Te3CrO12 (Pmm2)

Te3CrO12 was modelled from W3MoO12 (Pmm2; itself made from WO3 by substitution) by replacing Mo by Cr, then replacing W by Te.

Method
VASP relaxed the cell in PBE, with PBE PAW potentials (O, Cr_pv, Te), a 520 eV cutoff, Gaussian smearing of 0.1 eV. A copy was also relaxed with the machine-learned potential PET-MAD-S 1.6.

Computing times, on virtual CPUs of a shared server
Method | k-points | One run
PBE (VASP) | 6×3×8 | 2.5 min on 4 CPUs
PET-MAD-S 1.6 | n/a | under 1 s on 1 CPU
One run is the wall time to compute the 16-atom cell from scratch, at fixed geometry with those k-points, plus any analysis of its bands, orbitals and charges, which differs between methods.

A machine-learned potential finds that this structure, once disturbed, distorts and gains at least 127 meV per atom. The density of states is a broadened average over interpolated bands, and can be 20% or more from the value at the Fermi level itself. The orbitals' densities at the program's own Fermi level add up to more than the PBE density of states. Two such values in three are over 10% too low, and some by half. The properties listed below are for a state without spin. Of similar compositions that were left so, about one in seven turned out to have a magnetic state that lies lower, so the missing moment may come from the set-up.

Properties
Method | Formation energy (eV/atom) | Volume per atom (Å³) | Density of states within 0.4 eV of E_F (states/eV per atom)
PBE | −0.815 | 13.73 | 0.24
PET-MAD-S 1.6 | n/a | 13.23 | n/a

It has no band gap in PBE, and the states at the Fermi level are mainly O p. Local-orbital PBE in the program CP2K disagrees on the formation energy, giving −0.429 eV/atom.

Stability
At 0 K, PET-MAD-S 1.6 finds it unstable, with imaginary vibration at the zone centre (down to 197i cm⁻¹).

Structure
The crystal is orthorhombic (Pmm2). Its primitive cell in extended XYZ format, in Å:
16
Lattice="0 5.3411 0 10.6453 0 0 0 0 -3.8624" pbc="T T T"
O 0 2.671 -1.985
O 2.472 0 -1.933
O 1.255 1.411 -0.057
O 3.956 1.318 -0.003
O 3.956 4.023 -0.003
O 1.255 3.93 -0.057
O 5.323 2.671 -1.936
O 8.173 0 -1.933
O 6.689 1.318 -0.003
O 9.39 1.411 -0.057
O 9.39 3.93 -0.057
O 6.689 4.023 -0.003
Cr 0 2.671 -3.558
Te 2.571 0 -3.86
Te 5.323 2.671 -0.005
Te 8.074 0 -3.86